Co6TiSiGe5 (P-6m2)

The starting structure is that of TiCo6Ge6 (P6/mmm), with 1/6 of the Ge replaced by Si in one ordered arrangement.

Method
The geometry is from PBE (VASP, 500 eV cutoff) under symmetry constraints. Values from the machine-learned potential SevenNet-l3i5 follow a separate relaxation.

Computing times, on virtual CPUs of a shared server
Method | k-points | One run
PBE (VASP) | 7×7×4 | 4 min on 12 CPUs
SevenNet-l3i5 | n/a | 1.2 s on 1 CPU
One run is the wall time to compute the 13-atom cell from scratch, at fixed geometry with those k-points, plus any analysis of its bands, orbitals and charges, which differs between methods.

The density of states is a broadened average over interpolated bands, and can be 20% or more from the value at the Fermi level itself. The spins were started parallel, and another order may lie lower.

Properties
Property | PBE | SevenNet-l3i5
Formation energy (eV/atom) | −0.340 | −0.394
Spin moment per atom (μB) | 0.01 | n/a
Volume per atom (Å³) | 12.77 | 12.77
Bulk modulus (GPa) | n/a | 174
Density of states within 0.4 eV of E_F (states/eV per atom) | 0.80 | n/a

It has no band gap in PBE, and the states at the Fermi level are mainly Co d and Ti d.

Stability
At 0 K, SevenNet-l3i5 finds a vibration that is very soft or unstable.

Structure
{"space_group": "P-6m2 (No. 187)", "abc_angstrom": [5.004, 5.004, 7.654], "angles": [90, 90, 120], "sites": [["Si", "1c", 0.3333, 0.6667, 0], ["Ti", "1a", 0, 0, 0], ["Co", "6n", 0.0026, 0.5013, 0.2444], ["Ge", "1e", 0.6667, 0.3333, 0], ["Ge", "1f", 0.6667, 0.3333, 0.5], ["Ge", "1d", 0.3333, 0.6667, 0.5], ["Ge", "2g", 0, 0, 0.3331]]}